Magnetic moments of Li2CoInF7 (Ima2)

The starting structure is that of Na2MgAlF7 (Ima2), with Mg replaced by Co, Na replaced by Li, and Al replaced by In.

VASP relaxed the atoms and the lattice in PBE+U, with PBE PAW potentials (Li_sv, F, Co, In_d), a 520 eV cutoff, Gaussian smearing of 0.05 eV, U = 3.32 eV on Co d and 4×4×4 k-points along the computed cell's own vectors. r2SCAN was run once at that geometry, with no U, from the same starting spins. The spins are collinear and spin–orbit coupling is left out, so no moment has an orbital part. An atom's moment is the part within a sphere round it, so the atoms' moments needn't add up to the cell's. In a test, such moments on V to Ni lay typically 0.2 to 0.4 μB from measured ordered moments. In a test, a search of spin orders like the one below ended with antiparallel spins for three in four known antiferromagnets, and with parallel ones for seven in eight ferromagnets.

Computing times, on virtual CPUs of a shared Intel Xeon server
Method | k-points | Work | Runs | Total CPU time
PBE+U (VASP) | 4×4×4 | 1 cell of 22 atoms, relaxed | 5 | 5.2 h
r2SCAN (VASP) | 4×4×4 | 1 cell of 22 atoms, fixed geometry | 1 | 5.3 h
A total includes any relaxation, mostly from another method's geometry, and further runs for band edges, spin states, other properties or references, whose cells and meshes can differ.

The atoms moved far, or the cell changed much in shape, as it relaxed. So its bonds may not be those of the starting structure. The PBE+U formation energy is against the pure elements, each relaxed by the same method but with no U on Co. It includes the fitted corrections of Wang et al. (2021) that the Materials Project uses: −0.462 eV for each F and −1.638 eV for each Co. In a test on known compounds, such values lay typically 0.05 eV per atom from measured enthalpies, and over 0.18 in one case of ten. It doesn't show whether the crystal is stable against other compounds.

The crystal is orthorhombic (Ima2). Its 22-atom cell in JSON:
{"lattice_angstrom": [[-5.4144, 3.4838, 3.9464], [5.4144, -3.4838, 3.9464], [5.4144, 3.4838, -3.9464]], "species": ["Li", "Li", "Li", "Li", "F", "F", "F", "F", "F", "F", "F", "F", "F", "F", "F", "F", "F", "F", "Co", "Co", "In", "In"], "fractional": [[0.9606, 0.086, 0.3746], [0.7114, 0.586, 0.6254], [0.9843, 0.9843, 0.0], [0.9843, 0.4843, 0.5], [0.5285, 0.9567, 0.3199], [0.6368, 0.2086, 0.6801], [0.6368, 0.4567, 0.9282], [0.5285, 0.7086, 0.0718], [0.1235, 0.5631, 0.3303], [0.2328, 0.7933, 0.6697], [0.2328, 0.0631, 0.9395], [0.1235, 0.2933, 0.0605], [0.0196, 0.6321, 0.8876], [0.7445, 0.1321, 0.1124], [0.6705, 0.4687, 0.362], [0.1067, 0.3085, 0.638], [0.1067, 0.9687, 0.2982], [0.6705, 0.8085, 0.7018], [0.8875, 0.3825, 0.005], [0.3775, 0.8825, 0.995], [0.3913, 0.3913, 0.0], [0.3913, 0.8913, 0.5]]}

Spin moments in μB, in the same order of atoms:
PBE+U: 0.00 0.00 0.00 0.00 −0.03 0.03 0.03 −0.03 0.03 −0.03 −0.03 0.03 0.00 0.00 0.00 0.00 0.00 0.00 2.78 −2.78 0.00 0.00
r2SCAN: 0.00 0.00 0.00 0.00 −0.04 0.04 0.04 −0.04 0.03 −0.03 −0.03 0.03 0.00 0.00 0.00 0.00 0.00 0.00 2.74 −2.74 0.00 0.00

Net spin moment of the 22-atom cell: PBE+U gives 0.00 μB, r2SCAN gives 0.00 μB
Formation energy: PBE+U gives −2.801 eV/atom
Volume: PBE+U gives 13.53 Å³ per atom

In PBE+U the state given has antiparallel spins that cancel, and a gap at the computed k-points. Its spins started with sizes of 4 μB on Co. The crystal was first relaxed from a start with parallel spins, and one other pattern of signs was then tried at that geometry. That lay 7 meV per atom of Co below the first state, so it was relaxed in its turn and is the one given. The first had parallel spins, with a net moment of 6.00 μB for this cell. So small a difference leaves the true order open. The relaxation kept the symmetry of the atoms and their starting spins. Any distortions of under 0.02 Å were then averaged out.